Relaxed structures: Sr3ScTi2O9

In Sr3ScTi2O9, one Sr atom in 6 (site 2 of 2) was replaced by Zr or La. All runs used one cell of 30 atoms, in which the atoms and the lattice relaxed.

Sr3ScTi2O9 (P-3m1), relaxed in PBEsol (our DFT code):
{"group": "P-3m1", "cell": {"a": 5.589, "c": 6.856}, "sites": [["O", "3e", 0, 0.5, 0], ["O", "6i", 0.1713, 0.3427, 0.325], ["Sc", "1b", 0, 0, 0.5], ["Sr", "1a", 0, 0, 0], ["Sr", "2d", "1/3", "2/3", 0.6708], ["Ti", "2d", "1/3", "2/3", 0.1676]]}

Sr3ScTi2O9 (P-3m1), relaxed in BEEF-vdW (VASP):
{"group": "P-3m1", "cell": {"a": 5.683, "c": 6.972}, "sites": [["O", "3e", 0, 0.5, 0], ["O", "6i", 0.1715, 0.343, 0.6751], ["Sc", "1b", 0, 0, 0.5], ["Sr", "1a", 0, 0, 0], ["Sr", "2d", "1/3", "2/3", 0.327], ["Ti", "2d", "1/3", "2/3", 0.8307]]}

Sr3ScTi2O9 (P-3m1), relaxed in r2SCAN (VASP):
{"group": "P-3m1", "cell": {"a": 5.626, "c": 6.9}, "sites": [["O", "3e", 0, 0.5, 0], ["O", "6i", 0.1717, 0.3434, 0.6753], ["Sc", "1b", 0, 0, 0.5], ["Sr", "1a", 0, 0, 0], ["Sr", "2d", "1/3", "2/3", 0.3296], ["Ti", "2d", "1/3", "2/3", 0.8325]]}

Zr substituting for Sr (site 2 of 2) in Sr3ScTi2O9 (P-3m1), 1 in 6, relaxed in PBEsol (our DFT code) (doubtful: the result may have an error that comes from the set-up or the analysis):
30
Lattice="5.5811 0 0 -2.7906 4.8334 0 0 0 13.8" pbc="T T T"
Ti 2.791 1.611 1.091
O 1.448 0.836 2.241
O 4.133 0.836 2.241
O 2.791 3.161 2.241
Zr 0 3.222 3.013
Sc 0 0 3.297
O 0 1.77 4.405
O -1.258 3.949 4.405
O 1.258 3.949 4.405
Sr 2.791 1.611 4.624
Ti 0 3.222 5.952
O 2.791 0.022 6.759
O 1.414 2.406 6.759
O 4.167 2.406 6.759
Sr 0 0 7.104
Ti 2.791 1.611 8.15
O 1.412 0.815 9.058
O 4.169 0.815 9.058
O 2.791 3.203 9.058
Sr 0 3.222 9.475
Sc 0 0 10.434
O 0 1.671 11.527
O -1.343 3.998 11.527
O 1.343 3.998 11.527
Sr 2.791 1.611 11.657
Ti 0 3.222 12.731
Sr 0 0 13.792
O 2.791 0.021 13.77
O 1.413 2.406 13.77
O 4.168 2.406 13.77

Zr substituting for Sr (site 2 of 2) in Sr3ScTi2O9 (P-3m1), 1 in 6, relaxed in BEEF-vdW (VASP) (doubtful: the result may have an error that comes from the set-up or the analysis):
30
Lattice="5.6799 0 0 -2.8399 4.9189 0 0 0 14.0771" pbc="T T T"
Ti 2.84 1.64 1.121
O 1.474 0.851 2.267
O 4.205 0.851 2.267
O 2.84 3.216 2.267
Zr 0 3.279 3.118
Sc 0 0 3.323
O 0 1.796 4.478
O -1.285 4.021 4.478
O 1.285 4.021 4.478
Sr 2.84 1.64 4.732
Ti 0 3.279 6.093
O 2.84 0.011 6.89
O 1.429 2.454 6.89
O 4.25 2.454 6.89
Sr 0 0 7.248
Ti 2.84 1.64 8.344
O 1.444 0.834 9.24
O 4.236 0.834 9.24
O 2.84 3.252 9.24
Sr 0 3.279 9.688
Sc 0 0 10.667
O 0 1.699 11.757
O -1.368 4.069 11.757
O 1.368 4.069 11.757
Sr 2.84 1.64 11.913
Ti 0 3.279 13.004
O 2.84 0.022 14.034
O 1.439 2.449 14.034
O 4.241 2.449 14.034
Sr 0 0 14.064

Zr substituting for Sr (site 2 of 2) in Sr3ScTi2O9 (P-3m1), 1 in 6, relaxed in r2SCAN (VASP) (doubtful: the result may have an error that comes from the set-up or the analysis):
30
Lattice="5.6178 0 0 -2.8089 4.8652 0 0 0 13.8629" pbc="T T T"
Ti 2.809 1.622 1.092
O 1.463 0.844 2.258
O 4.155 0.844 2.258
O 2.809 3.176 2.258
Zr 0 3.243 3.021
Sc 0 0 3.309
O 0 1.786 4.425
O -1.262 3.972 4.425
O 1.262 3.972 4.425
Sr 2.809 1.622 4.63
Ti 0 3.243 5.977
O 2.809 0.016 6.796
O 1.418 2.425 6.796
O 4.2 2.425 6.796
Sr 0 0 7.117
Ti 2.809 1.622 8.184
O 1.427 0.824 9.104
O 4.191 0.824 9.104
O 2.809 3.217 9.104
Sr 0 3.243 9.496
Sc 0 0 10.48
O 0 1.683 11.587
O -1.352 4.024 11.587
O 1.352 4.024 11.587
Sr 2.809 1.622 11.695
Ti 0 3.243 12.786
O 2.809 0.019 13.841
O 1.421 2.423 13.841
O 4.197 2.423 13.841
Sr 0 0 13.852

Zr substituting for Sr (site 2 of 2) in Sr3ScTi2O9 (P-3m1), 1 in 6, relaxed in HSE06 (our DFT code) (doubtful: the result may have an error that comes from the set-up or the analysis):
30
Lattice="5.5957 0 0 -2.7979 4.8461 0 0 0 13.8374" pbc="T T T"
Ti 2.798 1.615 1.095
O 1.457 0.841 2.245
O 4.139 0.841 2.245
O 2.798 3.164 2.245
Zr 0 3.231 3.031
Sc 0 0 3.29
O 0 1.779 4.406
O -1.257 3.956 4.406
O 1.257 3.956 4.406
Sr 2.798 1.615 4.63
Ti 0 3.231 5.972
O 2.798 0.011 6.776
O 1.408 2.418 6.776
O 4.188 2.418 6.776
Sr 0 0 7.124
Ti 2.798 1.615 8.18
O 1.424 0.822 9.083
O 4.172 0.822 9.083
O 2.798 3.202 9.083
Sr 0 3.231 9.506
Sc 0 0 10.469
O 0 1.677 11.565
O -1.346 4.008 11.565
O 1.346 4.008 11.565
Sr 2.798 1.615 11.698
Ti 0 3.231 12.768
Sr 0 0 13.823
O 2.798 0.019 13.81
O 1.416 2.413 13.81
O 4.18 2.413 13.81

La substituting for Sr (site 2 of 2) in Sr3ScTi2O9 (P-3m1), 1 in 6, relaxed in PBEsol (our DFT code):
30
Lattice="5.5843 0 0 -2.7921 4.8361 0 0 0 13.6763" pbc="T T T"
O -1.365 2.436 0.082
O 1.365 2.436 0.082
O 0 4.8 0.082
Ti 2.792 1.612 1.116
O 1.438 0.83 2.246
O 4.146 0.83 2.246
La 0 3.224 2.229
O 2.792 3.175 2.246
Sc 0 0 3.432
Sr 2.792 1.612 4.583
O 0 1.687 4.559
O -1.331 3.992 4.559
O 1.331 3.992 4.559
Ti 0 3.224 5.7
O 2.792 0 6.822
O -1.396 2.418 6.822
O 1.396 2.418 6.822
Sr 0 0 6.856
Ti 2.792 1.612 7.977
O 1.437 0.83 9.064
O 4.147 0.83 9.064
Sr 0 3.224 9.055
O 2.792 3.177 9.064
Sc 0 0 10.253
Sr 2.792 1.612 11.356
O 0 1.647 11.483
O -1.366 4.013 11.483
O 1.366 4.013 11.483
Ti 0 3.224 12.493
Sr 0 0 13.65

La substituting for Sr (site 2 of 2) in Sr3ScTi2O9 (P-3m1), 1 in 6, relaxed in BEEF-vdW (VASP):
30
Lattice="5.6748 0 0 -2.8374 4.9145 0 0 0 13.9172" pbc="T T T"
O -1.388 2.475 0.093
O 1.388 2.475 0.093
O 0 4.879 0.093
Ti 2.837 1.638 1.143
La 0 3.276 2.204
O 1.462 0.844 2.29
O 4.212 0.844 2.29
O 2.837 3.226 2.29
Sc 0 0 3.491
Sr 2.837 1.638 4.664
O 0 1.707 4.659
O -1.359 4.061 4.659
O 1.359 4.061 4.659
Ti 0 3.276 5.776
Sr 0 0 6.966
O -1.418 2.458 6.952
O 1.418 2.458 6.952
O 0 4.914 6.952
Ti 2.837 1.638 8.119
O 1.463 0.845 9.23
O 4.212 0.845 9.23
O 2.837 3.225 9.23
Sr 0 3.276 9.182
Sc 0 0 10.425
Sr 2.837 1.638 11.555
O 0 1.676 11.691
O -1.386 4.077 11.691
O 1.386 4.077 11.691
Ti 0 3.276 12.687
Sr 0 0 13.886

La substituting for Sr (site 2 of 2) in Sr3ScTi2O9 (P-3m1), 1 in 6, relaxed in r2SCAN (VASP):
30
Lattice="5.6205 0 0 -2.8102 4.8675 0 0 0 13.7575" pbc="T T T"
O -1.377 2.45 0.076
O 1.377 2.45 0.076
O 0 4.835 0.076
Ti 2.81 1.622 1.127
O 1.448 0.836 2.253
O 4.172 0.836 2.253
La 0 3.245 2.256
O 2.81 3.195 2.253
Sc 0 0 3.457
Sr 2.81 1.622 4.62
O 0 1.703 4.584
O -1.336 4.016 4.584
O 1.336 4.016 4.584
Ti 0 3.245 5.741
Sr 0 0 6.898
O 2.81 0 6.859
O -1.405 2.434 6.859
O 1.405 2.434 6.859
Ti 2.81 1.622 8.03
O 1.448 0.836 9.112
O 4.173 0.836 9.112
Sr 0 3.245 9.126
O 2.81 3.196 9.112
Sc 0 0 10.315
Sr 2.81 1.622 11.44
O 0 1.664 11.547
O -1.369 4.036 11.547
O 1.369 4.036 11.547
Ti 0 3.245 12.572
Sr 0 0 13.733

La substituting for Sr (site 2 of 2) in Sr3ScTi2O9 (P-3m1), 1 in 6, relaxed in HSE06 (our DFT code):
30
Lattice="5.5969 0 0 -2.7985 4.8471 0 0 0 13.7134" pbc="T T T"
O -1.37 2.441 0.085
O 1.37 2.441 0.085
O 0 4.813 0.085
Ti 2.798 1.616 1.127
O 1.444 0.834 2.25
O 4.153 0.834 2.25
La 0 3.231 2.2
O 2.798 3.18 2.25
Sc 0 0 3.445
Sr 2.798 1.616 4.606
O 0 1.692 4.581
O -1.333 4.001 4.581
O 1.333 4.001 4.581
Ti 0 3.231 5.708
O -1.399 2.424 6.841
O 1.399 2.424 6.841
O 0 4.846 6.841
Sr 0 0 6.874
Ti 2.798 1.616 8.008
O 1.444 0.834 9.084
O 4.153 0.834 9.084
Sr 0 3.231 9.074
O 2.798 3.18 9.084
Sc 0 0 10.279
Sr 2.798 1.616 11.398
O 0 1.657 11.516
O -1.363 4.018 11.516
O 1.363 4.018 11.516
Ti 0 3.231 12.515
Sr 0 0 13.681
